Computed properties of LaNiAl (C2/m)

The starting structure is a calculated one from the Open Quantum Materials Database.

Our DFT code relaxed the cell in r2SCAN, with our DFT code's soft PAW datasets, plane waves to 500 eV, Gaussian smearing of 0.1 eV. A copy was also relaxed with PBEsol (our DFT code).

Computing times, on virtual CPUs of a shared AMD EPYC server
Method | k-points | One run
r2SCAN (our DFT code) | 9×9×7 | 90 s on 1 CPU
PBEsol (our DFT code) | 9×9×7 | 63 s on 1 CPU
MS-PBEl (VASP) | 9×9×7 | not given
LAK (VASP) | 9×9×7 | not given
HSE06 (our DFT code) | 7×7×6 | 80 s on 4 CPUs
PBEsol+DMFT (w2dynamics) | 8×8×8 | not given
One run is the wall time to compute the 6-atom cell from scratch, at fixed geometry with those k-points, plus any analysis of its bands, orbitals and charges, which differs between methods. DMFT's k-points and times are for primitive cells, which can have fewer atoms, and one run covers its bands and all the iterations of its loop.

The properties listed below are for a state with no moment on Ni. The plasma energy is the unscreened one, from the bands' slopes on the Fermi surface, which was sampled on a fine grid of its own, and not on the k-mesh. It is not the plasmon's energy, which is shifted by transitions between bands. Among metals that have been measured, Drude fits to optical data mostly come within 10% of such values for simple and noble metals. They are up to about 40% lower for transition metals and their compounds, and lower still for strongly correlated ones. The mean over directions is a root mean square. The resistivity is only the part that phonons cause in a perfect, ordered crystal, by the Boltzmann equation with harmonic phonons and no thermal expansion. In tests, half of 74 compounds measured 1.1 to 2 times r2SCAN's value, or 1.2 to 2.1 times PBEsol's, in part from their defects. A quarter measured more, carbides often several times as much, and a few about a third less than was computed. The mean over directions is the inverse of the mean conductivity, and is near a polycrystal's value.

The crystal is monoclinic (C2/m). Its primitive cell in POSCAR format:
LaNiAl
1.0
5.7002 -2.1748 -0.0186
5.7002 2.1748 -0.0186
-0.9935 0 5.0552
Al Ni La
2 2 2
Direct
0.403 0.403 0.1667
0.597 0.597 0.8333
0.2015 0.2015 0.8758
0.7985 0.7985 0.1242
0.1217 0.1217 0.3259
0.8783 0.8783 0.6741

Method | Formation energy (eV/atom) | Volume per atom (Å³) | Resistivity from phonons at 300 K (mean over directions), in μΩ cm | Drude plasma energy (mean over directions), in eV
r2SCAN | −0.536 | 20.88 | 42.9 | 3.02
PBEsol | −0.519 | 20.16 | 34.5 | 3.09

It has no band gap in r2SCAN, and the states at the Fermi level are mainly La d and Ni d. It has none in HSE06 either. With a finer grid through the Fermi surface, r2SCAN gives a Drude plasma energy (mean over directions) of 3.10 eV. Dynamical mean-field theory (PBEsol+DMFT in w2dynamics; U = 8.5 eV and J = 0.93 eV on Ni d; no 4f states) describes the paramagnet at 600 K. Such results depend on U and J. The paramagnet is a Fermi liquid. It has a mass enhancement of 1.1 and no large unscreened d moment.

At 0 K, r2SCAN finds no imaginary vibration in a supercell of 108 atoms.